GaNbO4 (Pnc2)

GaNbO4 was built from AlNbO4 (Pnc2; itself a constructed crystal) by replacing Al by Ga.

How was it computed?
r2SCAN: meta-GGA DFT (our DFT code), gave the structure
HSE06: hybrid DFT (VASP), at the r2SCAN geometry
PBEsol: plane-wave DFT (our DFT code), relaxed for itself

Computing times, on virtual CPUs of a shared AMD EPYC server
Method | k-points | One run
r2SCAN (our DFT code) | 5×5×5 | 48 s on 1 CPU
PBEsol (our DFT code) | 5×5×5 | 32 s on 1 CPU
r2SCAN+D3(BJ)-ATM (our DFT code) | 5×5×5 | 30 s on 1 CPU
TASK (VASP) | 5×5×5 | not given
HSE06 (VASP) | 3×3×3 | not given
HISS (our DFT code) | 4×4×4 | 2.9 min on 1 CPU
HSE06+BSE (VASP) | 5×5×4 | not given
One run is the wall time to compute the 12-atom cell from scratch, at fixed geometry with those k-points, plus any analysis of its bands, orbitals and charges, which differs between methods. Semilocal runs correct the energies, forces and stresses of HISS (our DFT code) for a coarse k-mesh, and a single run's time leaves them out. The time of a method with +BSE in its name includes its semilocal bands and screening, but not the run whose gap it borrows.

For the thermal conductivity, force constants were fitted to randomly displaced supercells, with k-meshes of their own, for the phonons' Boltzmann equation with three-phonon, four-phonon and isotope scattering. The crystal is perfect, ordered and at its 0 K volume, and conduction and scattering by electrons are left out. With r2SCAN or PBEsol, half of about 90 measured crystals came within a fifth and nine in ten within a factor of 2, not counting the softest and most anharmonic, for which no value is given. Heat that tunnels between modes is added, by Wigner's formula. A learned potential lacks long-range dipole forces, and is typically 10 to 25% from DFT.

Where are the atoms?
The crystal is orthorhombic, Pnc2 (No. 30), with a = 4.913 Å, b = 4.658 Å, c = 5.580 Å. Its sites are O 4c (0.181, 0.230, 0.275), 4c (0.675, 0.224, 0.054); Ga 2a (0, 0, 0.997); Nb 2b (1/2, 0, 0.363).

What is known of its stability?
At 0 K, r2SCAN finds no imaginary vibration at the zone centre.

What does the calculation predict?
Property | r2SCAN | HSE06 | PBEsol
Band gap (eV) | 3.61 | 4.71 | 3.14
Formation energy (eV/atom) | −2.545 | n/a | −2.372
Volume per atom (Å³) | 10.64 | n/a | 10.62
Mean lattice thermal conductivity at 300 K (W/(m K)) | 5.18 | n/a | 4.98

In r2SCAN the gap is indirect; the valence edge is mainly O p; the conduction edge is mainly Nb d. Excitons were added by the Bethe-Salpeter equation (HSE06+BSE, in VASP), on PBEsol bands moved rigidly to the gap of HSE06. In tests, such excitons' binding energies lay up to 35% above those of published calculations. The ions are held still. In a polar crystal their screening weakens the real binding, at times severalfold if it is well under 1 eV. The equation's k-mesh and limited bands can put its refractive index 5% off, or 10% near the absorption edge. HSE06's gap is often 1 to 3 eV too narrow in a wide-gap crystal, and about 1 eV in a thin film, which puts the excitons too low by as much, and an index up to 15% too high. In HSE06+BSE, the lowest direct exciton's binding energy is 0.60 eV, the lowest bright exciton's energy is 4.19 eV and the mean refractive index at 589 nm is 2.38. The binding energy counts from the smallest direct gap, and that exciton is bright.

What has been measured?
A sample of this composition has been made, with a cell that fits C2/m (Morosin et al., 1965).